Relaxed structures: TiNbMoCu

Biaxial strain was applied to TiNbMoCu in the (001) plane. Positive strain is tensile. The atoms and the rest of the lattice relaxed, so that the only stress is the imposed one.

TiNbMoCu (F-43m), relaxed in r2SCAN+SOC (our DFT code):
{"group": "F-43m", "cell": {"a": 6.285}, "sites": [["Cu", "4c", 0.25, 0.25, 0.25], ["Mo", "4d", 0.25, 0.25, 0.75], ["Nb", "4b", 0, 0, 0.5], ["Ti", "4a", 0, 0, 0]]}

TiNbMoCu (F-43m), relaxed in TM (VASP):
{"group": "F-43m", "cell": {"a": 6.268}, "sites": [["Cu", "4d", 0.25, 0.25, 0.75], ["Mo", "4c", 0.25, 0.25, 0.25], ["Nb", "4b", 0, 0, 0.5], ["Ti", "4a", 0, 0, 0]]}

TiNbMoCu (F-43m), relaxed in HSEsol (our DFT code):
{"group": "F-43m", "cell": {"a": 6.225}, "sites": [["Cu", "4c", 0.25, 0.25, 0.25], ["Mo", "4d", 0.25, 0.25, 0.75], ["Nb", "4b", 0, 0, 0.5], ["Ti", "4a", 0, 0, 0]]}

TiNbMoCu (F-43m), relaxed in optB88-vdW (CP2K):
{"group": "F-43m", "cell": {"a": 6.317}, "sites": [["Cu", "4c", 0.25, 0.25, 0.25], ["Mo", "4d", 0.25, 0.25, 0.75], ["Nb", "4b", 0, 0, 0.5], ["Ti", "4a", 0, 0, 0]]}

TiNbMoCu (F-43m), -1% biaxial strain in the (001) plane, relaxed in r2SCAN (our DFT code):
{"group": "I-4m2", "cell": {"a": 4.4, "c": 6.375}, "sites": [["Cu", "2c", 0, 0.5, 0.25], ["Mo", "2d", 0, 0.5, 0.75], ["Nb", "2b", 0, 0, 0.5], ["Ti", "2a", 0, 0, 0]]}

TiNbMoCu (F-43m), -1% biaxial strain in the (001) plane, relaxed in PBEsol (our DFT code):
{"group": "I-4m2", "cell": {"a": 4.367, "c": 6.333}, "sites": [["Cu", "2c", 0, 0.5, 0.25], ["Mo", "2d", 0, 0.5, 0.75], ["Nb", "2b", 0, 0, 0.5], ["Ti", "2a", 0, 0, 0]]}

TiNbMoCu (F-43m), -1% biaxial strain in the (001) plane, relaxed in AM05 (VASP):
{"group": "I-4m2", "cell": {"a": 4.363, "c": 6.326}, "sites": [["Cu", "2c", 0, 0.5, 0.25], ["Mo", "2d", 0, 0.5, 0.75], ["Nb", "2b", 0, 0, 0.5], ["Ti", "2a", 0, 0, 0]]}

TiNbMoCu (F-43m), -1% biaxial strain in the (001) plane, relaxed in r2SCAN+SOC (our DFT code):
{"group": "I-4m2", "cell": {"a": 4.4, "c": 6.374}, "sites": [["Cu", "2c", 0, 0.5, 0.25], ["Mo", "2d", 0, 0.5, 0.75], ["Nb", "2b", 0, 0, 0.5], ["Ti", "2a", 0, 0, 0]]}

TiNbMoCu (F-43m), -1% biaxial strain in the (001) plane, relaxed in TM (VASP):
{"group": "I-4m2", "cell": {"a": 4.389, "c": 6.361}, "sites": [["Cu", "2c", 0, 0.5, 0.25], ["Mo", "2d", 0, 0.5, 0.75], ["Nb", "2b", 0, 0, 0.5], ["Ti", "2a", 0, 0, 0]]}

TiNbMoCu (F-43m), -1% biaxial strain in the (001) plane, relaxed in HSE06 (our DFT code):
{"group": "I-4m2", "cell": {"a": 4.394, "c": 6.362}, "sites": [["Cu", "2c", 0, 0.5, 0.25], ["Mo", "2d", 0, 0.5, 0.75], ["Nb", "2b", 0, 0, 0.5], ["Ti", "2a", 0, 0, 0]]}

TiNbMoCu (F-43m), -1% biaxial strain in the (001) plane, relaxed in HSEsol (our DFT code):
{"group": "I-4m2", "cell": {"a": 4.358, "c": 6.311}, "sites": [["Cu", "2c", 0, 0.5, 0.25], ["Mo", "2d", 0, 0.5, 0.75], ["Nb", "2b", 0, 0, 0.5], ["Ti", "2a", 0, 0, 0]]}

TiNbMoCu (F-43m), -1% biaxial strain in the (001) plane, relaxed in optB88-vdW (CP2K):
{"group": "I-4m2", "cell": {"a": 4.422, "c": 6.41}, "sites": [["Cu", "2c", 0, 0.5, 0.25], ["Mo", "2d", 0, 0.5, 0.75], ["Nb", "2b", 0, 0, 0.5], ["Ti", "2a", 0, 0, 0]]}

TiNbMoCu (F-43m), -0.5% biaxial strain in the (001) plane, relaxed in r2SCAN (our DFT code):
{"group": "I-4m2", "cell": {"a": 4.422, "c": 6.33}, "sites": [["Cu", "2c", 0, 0.5, 0.25], ["Mo", "2d", 0, 0.5, 0.75], ["Nb", "2b", 0, 0, 0.5], ["Ti", "2a", 0, 0, 0]]}

TiNbMoCu (F-43m), -0.5% biaxial strain in the (001) plane, relaxed in PBEsol (our DFT code):
{"group": "I-4m2", "cell": {"a": 4.389, "c": 6.285}, "sites": [["Cu", "2c", 0, 0.5, 0.25], ["Mo", "2d", 0, 0.5, 0.75], ["Nb", "2b", 0, 0, 0.5], ["Ti", "2a", 0, 0, 0]]}

TiNbMoCu (F-43m), -0.5% biaxial strain in the (001) plane, relaxed in AM05 (VASP):
{"group": "I-4m2", "cell": {"a": 4.385, "c": 6.279}, "sites": [["Cu", "2c", 0, 0.5, 0.25], ["Mo", "2d", 0, 0.5, 0.75], ["Nb", "2b", 0, 0, 0.5], ["Ti", "2a", 0, 0, 0]]}

TiNbMoCu (F-43m), -0.5% biaxial strain in the (001) plane, relaxed in r2SCAN+SOC (our DFT code):
{"group": "I-4m2", "cell": {"a": 4.422, "c": 6.329}, "sites": [["Cu", "2c", 0, 0.5, 0.25], ["Mo", "2d", 0, 0.5, 0.75], ["Nb", "2b", 0, 0, 0.5], ["Ti", "2a", 0, 0, 0]]}

TiNbMoCu (F-43m), -0.5% biaxial strain in the (001) plane, relaxed in TM (VASP):
{"group": "I-4m2", "cell": {"a": 4.411, "c": 6.317}, "sites": [["Cu", "2c", 0, 0.5, 0.25], ["Mo", "2d", 0, 0.5, 0.75], ["Nb", "2b", 0, 0, 0.5], ["Ti", "2a", 0, 0, 0]]}

TiNbMoCu (F-43m), -0.5% biaxial strain in the (001) plane, relaxed in HSE06 (our DFT code):
{"group": "I-4m2", "cell": {"a": 4.416, "c": 6.319}, "sites": [["Cu", "2c", 0, 0.5, 0.25], ["Mo", "2d", 0, 0.5, 0.75], ["Nb", "2b", 0, 0, 0.5], ["Ti", "2a", 0, 0, 0]]}

TiNbMoCu (F-43m), -0.5% biaxial strain in the (001) plane, relaxed in HSEsol (our DFT code):
{"group": "I-4m2", "cell": {"a": 4.38, "c": 6.268}, "sites": [["Cu", "2c", 0, 0.5, 0.25], ["Mo", "2d", 0, 0.5, 0.75], ["Nb", "2b", 0, 0, 0.5], ["Ti", "2a", 0, 0, 0]]}

TiNbMoCu (F-43m), -0.5% biaxial strain in the (001) plane, relaxed in optB88-vdW (CP2K):
{"group": "I-4m2", "cell": {"a": 4.444, "c": 6.362}, "sites": [["Cu", "2c", 0, 0.5, 0.25], ["Mo", "2d", 0, 0.5, 0.75], ["Nb", "2b", 0, 0, 0.5], ["Ti", "2a", 0, 0, 0]]}

TiNbMoCu (F-43m), +0.5% biaxial strain in the (001) plane, relaxed in r2SCAN (our DFT code):
{"group": "I-4m2", "cell": {"a": 4.467, "c": 6.243}, "sites": [["Cu", "2c", 0, 0.5, 0.25], ["Mo", "2d", 0, 0.5, 0.75], ["Nb", "2b", 0, 0, 0.5], ["Ti", "2a", 0, 0, 0]]}

TiNbMoCu (F-43m), +0.5% biaxial strain in the (001) plane, relaxed in PBEsol (our DFT code):
{"group": "I-4m2", "cell": {"a": 4.433, "c": 6.193}, "sites": [["Cu", "2c", 0, 0.5, 0.25], ["Mo", "2d", 0, 0.5, 0.75], ["Nb", "2b", 0, 0, 0.5], ["Ti", "2a", 0, 0, 0]]}

TiNbMoCu (F-43m), +0.5% biaxial strain in the (001) plane, relaxed in AM05 (VASP):
{"group": "I-4m2", "cell": {"a": 4.429, "c": 6.189}, "sites": [["Cu", "2c", 0, 0.5, 0.25], ["Mo", "2d", 0, 0.5, 0.75], ["Nb", "2b", 0, 0, 0.5], ["Ti", "2a", 0, 0, 0]]}

TiNbMoCu (F-43m), +0.5% biaxial strain in the (001) plane, relaxed in r2SCAN+SOC (our DFT code):
{"group": "I-4m2", "cell": {"a": 4.467, "c": 6.244}, "sites": [["Cu", "2c", 0, 0.5, 0.25], ["Mo", "2d", 0, 0.5, 0.75], ["Nb", "2b", 0, 0, 0.5], ["Ti", "2a", 0, 0, 0]]}

TiNbMoCu (F-43m), +0.5% biaxial strain in the (001) plane, relaxed in TM (VASP):
{"group": "I-4m2", "cell": {"a": 4.456, "c": 6.224}, "sites": [["Cu", "2d", 0, 0.5, 0.75], ["Mo", "2c", 0, 0.5, 0.25], ["Nb", "2b", 0, 0, 0.5], ["Ti", "2a", 0, 0, 0]]}

TiNbMoCu (F-43m), +0.5% biaxial strain in the (001) plane, relaxed in HSE06 (our DFT code):
{"group": "I-4m2", "cell": {"a": 4.46, "c": 6.235}, "sites": [["Cu", "2c", 0, 0.5, 0.25], ["Mo", "2d", 0, 0.5, 0.75], ["Nb", "2b", 0, 0, 0.5], ["Ti", "2a", 0, 0, 0]]}

TiNbMoCu (F-43m), +0.5% biaxial strain in the (001) plane, relaxed in HSEsol (our DFT code):
{"group": "I-4m2", "cell": {"a": 4.424, "c": 6.185}, "sites": [["Cu", "2c", 0, 0.5, 0.25], ["Mo", "2d", 0, 0.5, 0.75], ["Nb", "2b", 0, 0, 0.5], ["Ti", "2a", 0, 0, 0]]}

TiNbMoCu (F-43m), +0.5% biaxial strain in the (001) plane, relaxed in optB88-vdW (CP2K):
{"group": "I-4m2", "cell": {"a": 4.489, "c": 6.273}, "sites": [["Cu", "2d", 0, 0.5, 0.75], ["Mo", "2c", 0, 0.5, 0.25], ["Nb", "2b", 0, 0, 0.5], ["Ti", "2a", 0, 0, 0]]}

TiNbMoCu (F-43m), +1% biaxial strain in the (001) plane, relaxed in r2SCAN (our DFT code):
{"group": "I-4m2", "cell": {"a": 4.489, "c": 6.203}, "sites": [["Cu", "2c", 0, 0.5, 0.25], ["Mo", "2d", 0, 0.5, 0.75], ["Nb", "2b", 0, 0, 0.5], ["Ti", "2a", 0, 0, 0]]}

TiNbMoCu (F-43m), +1% biaxial strain in the (001) plane, relaxed in PBEsol (our DFT code):
{"group": "I-4m2", "cell": {"a": 4.455, "c": 6.15}, "sites": [["Cu", "2c", 0, 0.5, 0.25], ["Mo", "2d", 0, 0.5, 0.75], ["Nb", "2b", 0, 0, 0.5], ["Ti", "2a", 0, 0, 0]]}

TiNbMoCu (F-43m), +1% biaxial strain in the (001) plane, relaxed in AM05 (VASP):
{"group": "I-4m2", "cell": {"a": 4.451, "c": 6.147}, "sites": [["Cu", "2c", 0, 0.5, 0.25], ["Mo", "2d", 0, 0.5, 0.75], ["Nb", "2b", 0, 0, 0.5], ["Ti", "2a", 0, 0, 0]]}

TiNbMoCu (F-43m), +1% biaxial strain in the (001) plane, relaxed in r2SCAN+SOC (our DFT code):
{"group": "I-4m2", "cell": {"a": 4.489, "c": 6.204}, "sites": [["Cu", "2c", 0, 0.5, 0.25], ["Mo", "2d", 0, 0.5, 0.75], ["Nb", "2b", 0, 0, 0.5], ["Ti", "2a", 0, 0, 0]]}

TiNbMoCu (F-43m), +1% biaxial strain in the (001) plane, relaxed in TM (VASP):
{"group": "I-4m2", "cell": {"a": 4.478, "c": 6.183}, "sites": [["Cu", "2d", 0, 0.5, 0.75], ["Mo", "2c", 0, 0.5, 0.25], ["Nb", "2b", 0, 0, 0.5], ["Ti", "2a", 0, 0, 0]]}

TiNbMoCu (F-43m), +1% biaxial strain in the (001) plane, relaxed in HSE06 (our DFT code):
{"group": "I-4m2", "cell": {"a": 4.482, "c": 6.197}, "sites": [["Cu", "2c", 0, 0.5, 0.25], ["Mo", "2d", 0, 0.5, 0.75], ["Nb", "2b", 0, 0, 0.5], ["Ti", "2a", 0, 0, 0]]}

TiNbMoCu (F-43m), +1% biaxial strain in the (001) plane, relaxed in HSEsol (our DFT code):
{"group": "I-4m2", "cell": {"a": 4.446, "c": 6.147}, "sites": [["Cu", "2c", 0, 0.5, 0.25], ["Mo", "2d", 0, 0.5, 0.75], ["Nb", "2b", 0, 0, 0.5], ["Ti", "2a", 0, 0, 0]]}

TiNbMoCu (F-43m), +1% biaxial strain in the (001) plane, relaxed in optB88-vdW (CP2K):
{"group": "I-4m2", "cell": {"a": 4.511, "c": 6.231}, "sites": [["Cu", "2c", 0, 0.5, 0.25], ["Mo", "2d", 0, 0.5, 0.75], ["Nb", "2b", 0, 0, 0.5], ["Ti", "2a", 0, 0, 0]]}

TiNbMoCu (F-43m), +1% biaxial strain in the (001) plane, other dimensions held, relaxed in r2SCAN (our DFT code):
{"group": "I-4m2", "cell": {"a": 4.489, "c": 6.286}, "sites": [["Cu", "2c", 0, 0.5, 0.25], ["Mo", "2d", 0, 0.5, 0.75], ["Nb", "2b", 0, 0, 0.5], ["Ti", "2a", 0, 0, 0]]}

TiNbMoCu (F-43m), +1% biaxial strain in the (001) plane, other dimensions held, relaxed in PBEsol (our DFT code):
{"group": "I-4m2", "cell": {"a": 4.455, "c": 6.238}, "sites": [["Cu", "2c", 0, 0.5, 0.25], ["Mo", "2d", 0, 0.5, 0.75], ["Nb", "2b", 0, 0, 0.5], ["Ti", "2a", 0, 0, 0]]}

TiNbMoCu (F-43m), +1% biaxial strain in the (001) plane, other dimensions held, relaxed in AM05 (VASP):
{"group": "I-4m2", "cell": {"a": 4.451, "c": 6.233}, "sites": [["Cu", "2c", 0, 0.5, 0.25], ["Mo", "2d", 0, 0.5, 0.75], ["Nb", "2b", 0, 0, 0.5], ["Ti", "2a", 0, 0, 0]]}

TiNbMoCu (F-43m), +1% biaxial strain in the (001) plane, other dimensions held, relaxed in r2SCAN+SOC (our DFT code):
{"group": "I-4m2", "cell": {"a": 4.489, "c": 6.285}, "sites": [["Cu", "2c", 0, 0.5, 0.25], ["Mo", "2d", 0, 0.5, 0.75], ["Nb", "2b", 0, 0, 0.5], ["Ti", "2a", 0, 0, 0]]}

TiNbMoCu (F-43m), +1% biaxial strain in the (001) plane, other dimensions held, relaxed in TM (VASP):
{"group": "I-4m2", "cell": {"a": 4.478, "c": 6.27}, "sites": [["Cu", "2d", 0, 0.5, 0.75], ["Mo", "2c", 0, 0.5, 0.25], ["Nb", "2b", 0, 0, 0.5], ["Ti", "2a", 0, 0, 0]]}

TiNbMoCu (F-43m), +1% biaxial strain in the (001) plane, other dimensions held, relaxed in HSE06 (our DFT code):
{"group": "I-4m2", "cell": {"a": 4.482, "c": 6.276}, "sites": [["Cu", "2c", 0, 0.5, 0.25], ["Mo", "2d", 0, 0.5, 0.75], ["Nb", "2b", 0, 0, 0.5], ["Ti", "2a", 0, 0, 0]]}

TiNbMoCu (F-43m), +1% biaxial strain in the (001) plane, other dimensions held, relaxed in HSEsol (our DFT code):
{"group": "I-4m2", "cell": {"a": 4.446, "c": 6.225}, "sites": [["Cu", "2c", 0, 0.5, 0.25], ["Mo", "2d", 0, 0.5, 0.75], ["Nb", "2b", 0, 0, 0.5], ["Ti", "2a", 0, 0, 0]]}

TiNbMoCu (F-43m), +1% biaxial strain in the (001) plane, other dimensions held, relaxed in optB88-vdW (CP2K):
{"group": "I-4m2", "cell": {"a": 4.511, "c": 6.317}, "sites": [["Cu", "2c", 0, 0.5, 0.25], ["Mo", "2d", 0, 0.5, 0.75], ["Nb", "2b", 0, 0, 0.5], ["Ti", "2a", 0, 0, 0]]}
